Relaxed structures: TaNbP2

One point defect at a time was put into TaNbP2: Ta-on-P antisite (site 2 of 2); P interstitial; Nb interstitial. The perfect cell has 32 atoms. Its lattice was held, and the atoms relaxed.

A neutral Ta-on-P antisite (site 2 of 2) in TaNbP2 (Pc), 32-atom cell, relaxed in r2SCAN (VASP):
32
Lattice="4.9984 -1.6661 5.7056 -1.6661 4.9984 5.7056 -6.6644 -6.6644 -0.0001" pbc="T T T"
P -3.309 -3.292 0.941
P -0.011 0.085 0.852
Ta -5.043 -6.572 2.805
Ta -1.649 -3.307 2.847
Nb -1.645 0.075 2.821
Nb -4.848 -3.275 2.953
P -3.268 -4.997 3.83
P -3.231 -1.615 3.849
P -0.005 -1.613 3.79
P -0.008 1.769 3.785
Ta -6.413 -0.068 5.571
Nb 3.095 -0.042 5.603
Nb -0.032 -3.362 5.708
Nb -6.673 -3.274 5.68
Ta 3.309 -3.275 5.694
Nb -3.299 0.028 5.719
Ta -0.033 0.032 5.699
Ta -3.266 -3.366 5.758
P -1.673 1.736 6.633
P 1.626 1.712 6.631
P -4.951 -1.717 6.654
P -1.642 -1.679 6.662
P 1.601 -1.703 6.653
Ta -1.642 -5.666 6.959
Nb -3.325 -1.679 8.544
Nb -0.029 1.678 8.525
Ta 0.02 -1.675 8.567
Ta 3.185 1.731 8.64
P -1.662 -3.381 9.41
P 1.557 3.375 9.448
P -1.669 0.009 9.5
P 1.616 0.009 9.519

A neutral Ta-on-P antisite (site 2 of 2) in TaNbP2 (Pc), 32-atom cell, relaxed in PBEsol (VASP):
32
Lattice="4.9726 -1.6574 5.6432 -1.6574 4.9726 5.6432 -6.6299 -6.6299 -0.0003" pbc="T T T"
P -0.015 0.086 0.828
P -3.298 -3.276 0.927
Ta -5.02 -6.534 2.769
Ta -1.64 -3.29 2.816
Nb -1.636 0.079 2.791
Nb -4.82 -3.258 2.929
P -0.004 -1.607 3.748
P -3.247 -4.976 3.781
P -3.209 -1.606 3.809
P -0.007 1.765 3.752
Ta -6.381 -0.074 5.511
Nb 3.08 -0.041 5.546
Nb -6.639 -3.254 5.625
Nb -0.036 -3.339 5.647
Ta 3.289 -3.257 5.632
Ta -0.032 0.034 5.64
Ta -3.24 -3.351 5.699
Nb -3.282 0.029 5.664
P -4.918 -1.713 6.579
P -1.634 -1.665 6.588
P 1.592 -1.695 6.578
P -1.664 1.731 6.555
P 1.617 1.706 6.556
Ta -1.628 -5.635 6.884
Nb -0.032 1.671 8.437
Nb -3.306 -1.674 8.459
Ta 0.019 -1.669 8.478
Ta 3.169 1.719 8.547
P -1.653 -3.371 9.296
P 1.543 3.362 9.338
P -1.662 0.009 9.391
P 1.604 0.006 9.415

A neutral P interstitial in TaNbP2 (Pc), 32-atom cell, relaxed in r2SCAN (VASP):
33
Lattice="4.9984 -1.6661 5.7056 -1.6661 4.9984 5.7056 -6.6644 -6.6644 -0.0001" pbc="T T T"
P -3.354 -3.574 0.804
P -0.02 -0.015 0.948
P -3.364 -1.65 1.852
Nb -1.731 0.009 2.85
Nb -4.987 -3.342 2.857
Ta -1.718 -3.342 2.859
Ta 1.632 -0.001 2.861
P -3.35 -4.992 3.798
P -0.034 -1.647 3.785
P -0.026 1.681 3.777
P -3.363 -1.703 4.036
Nb -3.303 -6.633 5.676
Nb 0.002 -3.33 5.713
Ta 3.278 -3.324 5.708
Nb -3.301 -0.01 5.733
Ta -0.094 0.051 5.667
Nb -0.024 3.327 5.693
Ta -3.344 -3.372 5.771
P 1.63 -1.387 6.504
P -1.675 -5.012 6.663
P -5.032 -1.688 6.662
P -1.672 -1.682 6.678
P -1.691 1.706 6.667
P 1.628 1.663 6.653
Nb -3.353 -1.675 8.555
Ta 0.004 -1.652 8.59
Nb -0.035 1.668 8.591
Ta 3.313 1.668 8.551
P -1.698 -3.347 9.484
P -1.704 -0.014 9.494
P 1.653 0.008 9.511
P 1.643 3.338 9.487
Ta -1.735 -1.709 11.381

A neutral P interstitial in TaNbP2 (Pc), 32-atom cell, relaxed in PBEsol (VASP):
33
Lattice="4.9726 -1.6574 5.6432 -1.6574 4.9726 5.6432 -6.6299 -6.6299 -0.0003" pbc="T T T"
P -3.341 -3.559 0.787
P -0.023 -0.017 0.935
P -3.349 -1.64 1.835
Nb -4.96 -3.324 2.827
Ta -1.709 -3.322 2.831
Nb -1.72 0.008 2.82
Ta 1.624 0.001 2.832
P -0.032 -1.64 3.74
P -0.026 1.675 3.729
P -3.332 -4.969 3.754
P -3.344 -1.692 4.008
Nb -3.281 -6.596 5.615
Nb -0.003 -3.313 5.65
Ta 3.264 -3.305 5.645
Ta -0.101 0.052 5.605
Nb -0.021 3.311 5.632
Ta -3.327 -3.361 5.715
Nb -3.276 -0.005 5.678
P 1.621 -1.374 6.425
P -1.66 -4.989 6.59
P -5.001 -1.676 6.585
P -1.665 -1.676 6.604
P 1.615 1.648 6.576
P -1.68 1.704 6.594
Nb -3.336 -1.665 8.465
Ta 0.003 -1.644 8.499
Nb -0.033 1.658 8.499
Ta 3.292 1.657 8.459
P -1.691 -3.333 9.374
P -1.695 -0.011 9.388
P 1.645 0.007 9.407
P 1.634 3.323 9.378
Ta -1.728 -1.706 11.255
